Relaxed structures: NbWN2I2

Sheets with different numbers of (100) layers were taken from layered NbWN2I2, stacked as in the bulk. Indices refer to the conventional cell of the ordered crystal (Cm). On the hexagonal axes of the simpler crystal in which Nb and W aren't told apart, (100) is of the type {0001}. Each sheet stands free in vacuum, and its atoms and in-plane lattice relaxed.

A sheet of NbWN2I2 (Cm), 1 layer, unstable to distortion according to a learned potential, relaxed in PBE+D3(BJ) (VASP) (doubtful: the cells may differ in a second way, such as a distortion that only some of them made, so their differences needn't come from the stated change):
6
Lattice="5.0692 0 0 0 3.2752 0 0 0 16.113" pbc="T T F"
N 3.158 0 6.126
N 0.613 1.638 6.126
W 2.463 1.638 6.856
Nb 5.024 0 7.117
I 1.08 1.638 9.211
I 3.714 0 11.537

A sheet of NbWN2I2 (Cm), 2 layers, relaxed in PBE+D3(BJ) (VASP):
12
Lattice="5.6495 0 0 0 3.2688 0 0 0 22.0226" pbc="T T F"
N 3.587 0 6.548
N 1.001 1.634 6.471
Nb 5.626 0 7.282
W 2.797 1.634 7.339
I 0.955 1.634 9.487
I 3.796 0 9.59
N 0.193 0 12.464
N 2.808 1.634 12.523
Nb 4.811 1.634 13.26
W 1.992 0 13.35
I 0.126 0 15.494
I 2.96 1.634 15.597
